Relaxed structures: MgO

In MgO, every O atom was replaced by S, Se or Te. Each began in the structure of MgO, and the atoms and the lattice relaxed within its symmetry.

MgO (R3m), relaxed in r2SCAN+D4 (our DFT code):
{"group": "R3m", "cell": {"a": 3.24, "c": 31.098}, "sites": [["Mg", "3a", 0, 0, 0.1661], ["Mg", "3a", 0, 0, 0.4169], ["Mg", "3a", 0, 0, 0.5824], ["Mg", "3a", 0, 0, 0.9997], ["O", "3a", 0, 0, 0.0635], ["O", "3a", 0, 0, 0.2294], ["O", "3a", 0, 0, 0.4801], ["O", "3a", 0, 0, 0.6462]]}

MgO (R3m), relaxed in vdW-DF-C09 (SIESTA):
{"group": "R3m", "cell": {"a": 3.276, "c": 31.407}, "sites": [["Mg", "3a", 0, 0, 0.0003], ["Mg", "3a", 0, 0, 0.4177], ["Mg", "3a", 0, 0, 0.5832], ["Mg", "3a", 0, 0, 0.8339], ["O", "3a", 0, 0, 0.3538], ["O", "3a", 0, 0, 0.5199], ["O", "3a", 0, 0, 0.7706], ["O", "3a", 0, 0, 0.9364]]}

MgSe (R3m), relaxed in vdW-DF-C09 (SIESTA):
{"group": "R3m", "cell": {"a": 4.226, "c": 41.176}, "sites": [["Mg", "3a", 0, 0, 0.0001], ["Mg", "3a", 0, 0, 0.4169], ["Mg", "3a", 0, 0, 0.5832], ["Mg", "3a", 0, 0, 0.8333], ["Se", "3a", 0, 0, 0.354], ["Se", "3a", 0, 0, 0.5204], ["Se", "3a", 0, 0, 0.7706], ["Se", "3a", 0, 0, 0.9372]]}
